Relaxed structures: Rb2O6IBr

One point defect at a time was put into Rb2O6IBr: O interstitial; I interstitial. The perfect cell has 30 atoms. Its lattice was held, and the atoms relaxed.

A neutral O interstitial in Rb2O6IBr (R3m), 30-atom cell, relaxed in r2SCAN:
31
Lattice="-3.1592 5.4718 0 3.1592 5.4718 0 0 0 -16.029" pbc="T T T"
Rb -0.018 0.05 -15.892
O -1.317 2.942 -15.577
O 1.299 2.96 -15.531
O -0.026 5.217 -15.531
Br -0.025 3.7 -14.832
Rb -0.072 7.324 -13.306
O -0.114 1.615 -12.96
O -1.858 4.694 -12.939
O 1.679 4.664 -12.947
I 3.057 5.487 -12.116
Rb -0.145 3.648 -10.68
O 1.09 6.493 -10.366
O -1.518 6.59 -10.273
O -0.137 8.804 -10.298
Br -0.159 7.289 -9.595
Rb 2.982 5.439 -8.14
O -1.405 2.674 -7.865
O -0.248 5.194 -7.742
O 1.342 2.909 -7.538
I -0.187 3.608 -6.868
Rb 0.045 7.261 -5.51
O 2.473 4.514 -5.194
O 1.104 4.637 -5.06
O 0.074 1.621 -4.677
O -1.463 5.001 -4.549
Br -2.861 5.623 -3.969
Rb 0.085 3.703 -2.485
O 1.345 6.486 -2.213
O 0.027 8.952 -2.21
O -1.465 6.591 -2.054
I 0.021 7.361 -1.35

A neutral O interstitial in Rb2O6IBr (R3m), 30-atom cell, relaxed in PBEsol:
31
Lattice="-3.1242 5.4113 0 3.1242 5.4113 0 0 0 -15.9666" pbc="T T T"
Rb -0.01 0.051 -15.823
O -1.324 2.891 -15.517
O 1.313 2.91 -15.47
O -0.022 5.183 -15.475
Br -0.02 3.656 -14.767
Rb -0.069 7.241 -13.247
O -0.116 1.623 -12.914
O -1.814 4.626 -12.894
O 1.634 4.593 -12.896
I 3.024 5.424 -12.061
Rb -0.141 3.608 -10.642
O 1.111 6.409 -10.329
O -1.517 6.506 -10.257
O -0.125 8.737 -10.264
Br -0.152 7.208 -9.557
Rb 2.95 5.378 -8.107
O -1.441 2.619 -7.817
O -0.269 5.16 -7.74
O 1.334 2.86 -7.536
I -0.194 3.571 -6.843
Rb 0.033 7.174 -5.511
O 2.427 4.448 -5.155
O 1.067 4.554 -5.057
O 0.078 1.649 -4.651
O -1.435 4.929 -4.544
Br -2.815 5.585 -3.924
Rb 0.091 3.672 -2.477
O 1.365 6.407 -2.197
O 0.037 8.893 -2.174
O -1.465 6.511 -2.045
I 0.032 7.284 -1.323

A neutral I interstitial in Rb2O6IBr (R3m), 30-atom cell, spin-polarized, relaxed in r2SCAN:
31
Lattice="-3.1592 5.4718 0 3.1592 5.4718 0 0 0 -16.029" pbc="T T T"
Rb -2.878 5.531 -15.668
O 1.492 2.902 -15.356
O 0.16 5.14 -15.387
O -1.11 2.868 -15.323
Br 0.184 3.649 -14.626
Rb 0.133 7.293 -13.214
O 0.076 1.599 -12.923
O -1.658 4.7 -12.928
O 1.894 4.653 -12.948
I -3.062 5.469 -12.087
Rb 0.052 3.631 -10.758
O 1.255 6.451 -10.469
O -1.342 6.599 -10.468
O 0.085 8.778 -10.462
Br -0.001 7.275 -9.742
Rb 3.067 5.411 -8.306
O 1.336 2.968 -8.061
O -0.27 5.172 -8.056
O -1.362 2.622 -8.032
I -0.126 3.603 -7.16
Rb -0.429 7.113 -6.137
O -2.094 4.264 -5.951
O -0.148 1.315 -5.667
O 1.035 5.334 -4.536
Br 2.28 6.414 -4.194
I -2.244 3.933 -4.064
Rb 0.55 3.77 -2.049
O -1.088 6.659 -1.951
O 1.692 6.49 -1.724
O 0.425 8.993 -1.666
I 0.268 7.313 -0.965

A neutral I interstitial in Rb2O6IBr (R3m), 30-atom cell, spin-polarized, relaxed in PBEsol:
31
Lattice="-3.1242 5.4113 0 3.1242 5.4113 0 0 0 -15.9666" pbc="T T T"
Rb -2.832 5.471 -15.601
O -1.094 2.826 -15.287
O 1.527 2.871 -15.305
O 0.175 5.121 -15.338
Br 0.203 3.615 -14.568
Rb 0.142 7.218 -13.149
O 0.087 1.612 -12.888
O -1.625 4.622 -12.895
O 1.837 4.602 -12.905
I -3.027 5.411 -12.039
Rb 0.046 3.592 -10.695
O 1.267 6.383 -10.436
O -1.351 6.49 -10.438
O 0.055 8.711 -10.432
Br -0.01 7.196 -9.699
Rb 3.02 5.352 -8.254
O -1.405 2.595 -8.009
O 1.315 2.897 -8.041
O -0.26 5.147 -8.017
I -0.146 3.558 -7.118
Rb -0.431 7.054 -6.092
O -2.048 4.221 -5.916
O -0.155 1.336 -5.636
O 1.003 5.213 -4.545
Br 2.217 6.331 -4.17
I -2.211 3.89 -4.012
Rb 0.553 3.716 -2.037
O -1.087 6.569 -1.93
O 1.707 6.4 -1.742
O 0.439 8.918 -1.678
I 0.284 7.228 -0.951
